Relaxed structures: GeSi4

In GeSi4, one Ge atom in 6 was replaced by Al, Ga or As. All runs used one cell of 30 atoms, in which the atoms and the lattice relaxed.

GeSi4 (C2/m), relaxed in PBE (GPAW):
{"group": "C2/m", "cell": {"a": 6.774, "b": 3.913, "c": 16.095, "beta": 98.03}, "sites": [["Ge", "4i", 0.2255, 0, 0.6765], ["Si", "4i", 0.0249, 0, 0.0744], ["Si", "4i", 0.0762, 0.5, 0.7288], ["Si", "4i", 0.1256, 0.5, 0.8771], ["Si", "4i", 0.1747, 0, 0.524]]}

Al substituting for Ge in GeSi4 (C2/m), 1 in 6, relaxed in PBE (GPAW):
30
Lattice="-0.0022 6.7894 0.0006 5.8766 3.3928 0.0011 -1.9611 -1.1323 -15.9437" pbc="T T T"
Si 3.914 2.26 -14.755
Si 0.001 2.261 -14.749
Si 1.956 5.66 -14.748
Si 1.959 1.131 -13.981
Si -0.006 4.526 -13.991
Si 3.915 4.521 -13.99
Si 1.962 1.133 -11.616
Si -0.009 4.528 -11.622
Si 3.915 4.518 -11.621
Ge 0.004 0.002 -10.794
Ge 1.947 3.398 -10.794
Ge 3.914 6.776 -10.794
Si -0.004 -0.003 -8.357
Si 1.957 3.392 -8.358
Si 3.914 6.788 -8.358
Si -0.004 2.261 -7.587
Si 3.913 2.259 -7.632
Si 1.954 5.655 -7.586
Al 3.919 2.263 -5.178
Ge 0 2.263 -5.136
Ge 1.958 5.658 -5.136
Si 1.949 1.125 -4.317
Si 0.005 4.52 -4.316
Si 3.915 4.533 -4.316
Si 1.951 1.127 -1.953
Si 0.013 4.52 -1.952
Si 3.919 4.54 -1.952
Si -0.005 -0.003 -1.186
Si 1.966 3.392 -1.18
Si 3.918 6.796 -1.18

Ga substituting for Ge in GeSi4 (C2/m), 1 in 6, relaxed in PBE (GPAW):
30
Lattice="-0.0022 6.7854 0.0005 5.873 3.3908 0.001 -1.9598 -1.1315 -15.9265" pbc="T T T"
Si 0.001 2.26 -14.736
Si 3.912 2.258 -14.741
Si 1.955 5.656 -14.735
Si 1.957 1.13 -13.968
Si -0.005 4.523 -13.976
Si 3.913 4.519 -13.975
Si 1.96 1.131 -11.602
Si -0.008 4.525 -11.608
Si 3.913 4.516 -11.607
Ge 0.002 0.001 -10.779
Ge 1.948 3.395 -10.779
Ge 3.912 6.775 -10.779
Si -0.007 -0.004 -8.343
Si 1.959 3.389 -8.343
Si 3.912 6.787 -8.343
Si -0.004 2.26 -7.578
Si 3.911 2.258 -7.601
Si 1.953 5.652 -7.577
Ga 3.918 2.262 -5.164
Ge 0 2.262 -5.131
Ge 1.957 5.655 -5.131
Si 1.957 1.13 -4.32
Si -0.004 4.523 -4.319
Si 3.913 4.52 -4.319
Si 1.952 1.127 -1.956
Si 0.01 4.519 -1.956
Si 3.917 4.535 -1.955
Si -0.004 -0.002 -1.189
Si 1.964 3.39 -1.184
Si 3.916 6.791 -1.184

As substituting for Ge in GeSi4 (C2/m), 1 in 6, relaxed in PBE (GPAW):
30
Lattice="0.0056 6.7797 -0.0033 5.8798 3.3947 -0.0066 -1.9465 -1.1238 -15.8726" pbc="T T T"
Si 0.008 2.266 -14.69
Si 3.93 2.269 -14.688
Si 1.973 5.654 -14.694
Si 1.969 1.137 -13.936
Si 0.016 4.526 -13.928
Si 3.933 4.53 -13.932
Si 1.969 1.137 -11.57
Si 0.014 4.524 -11.568
Si 3.931 4.53 -11.571
Ge 0.007 0.004 -10.744
Ge 1.978 3.395 -10.746
Ge 3.935 6.796 -10.749
Si 0.015 0.009 -8.31
Si 1.964 3.398 -8.316
Si 3.931 6.782 -8.319
Si 0.012 2.267 -7.573
Si 3.931 2.27 -7.601
Si 1.975 5.656 -7.577
Ge 0.001 2.266 -5.16
Ge 1.969 5.647 -5.164
As 3.919 2.262 -5.132
Si 1.936 1.118 -4.292
Si 0.031 4.513 -4.291
Si 3.93 4.55 -4.294
Si 1.968 1.136 -1.935
Si -0.004 4.527 -1.937
Si 3.924 4.513 -1.94
Si 0.007 0.004 -1.184
Si 1.961 3.395 -1.188
Si 3.926 6.781 -1.191
